Bi7SbP6Se2 (Cm)

Bi7SbP6Se2 was modelled from Bi4As3Se (Pm) by replacing As by P, then replacing 12.5% of the Bi by Sb in an ordered pattern.

How was it computed?
Our DFT code relaxed the cell in PBEsol, with our DFT code's soft PAW datasets, plane waves to 420 eV, Gaussian smearing of 0.1 eV. A copy was also relaxed with the hybrid HSE06 (our DFT code) and the machine-learned potential PET-OMat-S.

Computing times, on virtual CPUs of a shared AMD EPYC server
Method | k-points | One run
PBEsol (our DFT code) | 4×4×4 | 2.2 min on 1 CPU
r2SCAN (VASP) | 4×4×4 | not given
HSE06 (our DFT code) | 4×4×4 | 3.6 min on 8 CPUs
PET-OMat-S | n/a | under 1 s on 1 CPU
One run is the wall time to compute the 16-atom cell from scratch, at fixed geometry with those k-points, plus any analysis of its bands, orbitals and charges, which differs between methods.

The formation energy's elemental references include orthorhombic P. HSE06 tends to make a metal's bands too wide and its moments too large, so a GGA is often nearer to measurement. The density of states is a broadened average over interpolated bands, and can be 20% or more from the value at the Fermi level itself.

Where are the atoms?
data_Bi7SbP6Se2
_symmetry_space_group_name_H-M 'Cm'
_symmetry_Int_Tables_number 8
_cell_length_a 14.164
_cell_length_b 7.952
_cell_length_c 8.645
_cell_angle_alpha 90
_cell_angle_beta 124.09
_cell_angle_gamma 90
loop_
_atom_site_label
_atom_site_fract_x
_atom_site_fract_y
_atom_site_fract_z
P1 0.7308 0 0.2044
P2 0.2256 0 0.201
P3 0.229 0 0.7015
P4 0.7291 0 0.7031
P5 0.4872 0.2571 0.2178
Se1 0.4854 0.2491 0.7209
Sb1 0.0026 0 0.0132
Bi1 0.4959 0 0.9978
Bi2 0.995 0 0.4735
Bi3 0.499 0 0.4835
Bi4 0.2468 0.2506 0.0001
Bi5 0.2362 0.2503 0.4899

What is known of its stability?
At 0 K, PET-OMat-S finds no imaginary vibration at the zone centre.

What does the calculation predict?
Property | PBEsol | HSE06 | PET-OMat-S
Formation energy (eV/atom) | 0.009 | 0.071 | 0.028
Volume per atom (Å³) | 25.20 | 26.33 | 27.06
Bulk modulus (GPa) | n/a | n/a | 39
Density of states within 0.4 eV of E_F (states/eV per atom) | 0.40 | 0.29 | n/a

It has no band gap in PBEsol, and the states at the Fermi level are mainly Bi p. It has none in HSE06 either. GAM in the program VASP has no result, as its relaxation didn't settle in 14 steps.